Relaxed structures: La3TeS2

In La3TeS2, every La atom was replaced by Y or Lu. Each began in the structure of La3TeS2, and the atoms and the lattice relaxed within its symmetry.

La3TeS2 (P-3m1), relaxed in PBEsol:
{"group": "P-3m1", "cell": {"a": 4.222, "c": 10.488}, "sites": [["La", "1a", 0, 0, 0], ["La", "2d", "1/3", "2/3", 0.3023], ["S", "2d", "1/3", "2/3", 0.8458], ["Te", "1b", 0, 0, 0.5]]}

La3TeS2 (P-3m1), relaxed in r2SCAN+SOC:
{"group": "P-3m1", "cell": {"a": 4.288, "c": 10.638}, "sites": [["La", "1a", 0, 0, 0], ["La", "2d", "1/3", "2/3", 0.3025], ["S", "2d", "1/3", "2/3", 0.8458], ["Te", "1b", 0, 0, 0.5]]}

La3TeS2 (P-3m1), relaxed in HSE06:
{"group": "P-3m1", "cell": {"a": 4.261, "c": 10.603}, "sites": [["La", "1a", 0, 0, 0], ["La", "2d", "1/3", "2/3", 0.3012], ["S", "2d", "1/3", "2/3", 0.8457], ["Te", "1b", 0, 0, 0.5]]}

Y3TeS2 (P-3m1), relaxed in r2SCAN:
{"group": "P-3m1", "cell": {"a": 4.045, "c": 10.022}, "sites": [["S", "2d", "1/3", "2/3", 0.8471], ["Te", "1b", 0, 0, 0.5], ["Y", "1a", 0, 0, 0], ["Y", "2d", "1/3", "2/3", 0.2958]]}

Y3TeS2 (P-3m1), relaxed in PBEsol:
{"group": "P-3m1", "cell": {"a": 3.991, "c": 9.903}, "sites": [["S", "2d", "1/3", "2/3", 0.8474], ["Te", "1b", 0, 0, 0.5], ["Y", "1a", 0, 0, 0], ["Y", "2d", "1/3", "2/3", 0.2955]]}

Y3TeS2 (P-3m1), relaxed in r2SCAN+SOC:
{"group": "P-3m1", "cell": {"a": 4.044, "c": 10.026}, "sites": [["S", "2d", "1/3", "2/3", 0.8471], ["Te", "1b", 0, 0, 0.5], ["Y", "1a", 0, 0, 0], ["Y", "2d", "1/3", "2/3", 0.296]]}

Y3TeS2 (P-3m1), relaxed in HSE06:
{"group": "P-3m1", "cell": {"a": 4.019, "c": 10.021}, "sites": [["S", "2d", "1/3", "2/3", 0.8472], ["Te", "1b", 0, 0, 0.5], ["Y", "1a", 0, 0, 0], ["Y", "2d", "1/3", "2/3", 0.2957]]}

Lu3TeS2 (P-3m1), relaxed in PBEsol:
{"group": "P-3m1", "cell": {"a": 3.894, "c": 9.628}, "sites": [["Lu", "1a", 0, 0, 0], ["Lu", "2d", "1/3", "2/3", 0.292], ["S", "2d", "1/3", "2/3", 0.8483], ["Te", "1b", 0, 0, 0.5]]}

Lu3TeS2 (P-3m1), relaxed in r2SCAN+SOC:
{"group": "P-3m1", "cell": {"a": 3.934, "c": 9.726}, "sites": [["Lu", "1a", 0, 0, 0], ["Lu", "2d", "1/3", "2/3", 0.2922], ["S", "2d", "1/3", "2/3", 0.8479], ["Te", "1b", 0, 0, 0.5]]}

Lu3TeS2 (P-3m1), relaxed in HSE06:
{"group": "P-3m1", "cell": {"a": 3.935, "c": 9.81}, "sites": [["Lu", "1a", 0, 0, 0], ["Lu", "2d", "1/3", "2/3", 0.293], ["S", "2d", "1/3", "2/3", 0.8479], ["Te", "1b", 0, 0, 0.5]]}

Lu3TeS2 (P-3m1), held on the lattice of La3TeS2, relaxed in r2SCAN:
{"group": "P-3m1", "cell": {"a": 4.29, "c": 10.634}, "sites": [["Lu", "1a", 0, 0, 0], ["Lu", "2d", "1/3", "2/3", 0.2826], ["S", "2d", "1/3", "2/3", 0.85], ["Te", "1b", 0, 0, 0.5]]}

Lu3TeS2 (P-3m1), held on the lattice of La3TeS2, relaxed in PBEsol:
{"group": "P-3m1", "cell": {"a": 4.222, "c": 10.489}, "sites": [["Lu", "1a", 0, 0, 0], ["Lu", "2d", "1/3", "2/3", 0.2826], ["S", "2d", "1/3", "2/3", 0.8501], ["Te", "1b", 0, 0, 0.5]]}

Lu3TeS2 (P-3m1), held on the lattice of La3TeS2, relaxed in r2SCAN+SOC:
{"group": "P-3m1", "cell": {"a": 4.288, "c": 10.639}, "sites": [["Lu", "1a", 0, 0, 0], ["Lu", "2d", "1/3", "2/3", 0.282], ["S", "2d", "1/3", "2/3", 0.8499], ["Te", "1b", 0, 0, 0.5]]}

Lu3TeS2 (P-3m1), held on the lattice of La3TeS2, relaxed in HSE06:
{"group": "P-3m1", "cell": {"a": 4.261, "c": 10.604}, "sites": [["Lu", "1a", 0, 0, 0], ["Lu", "2d", "1/3", "2/3", 0.2843], ["S", "2d", "1/3", "2/3", 0.8497], ["Te", "1b", 0, 0, 0.5]]}
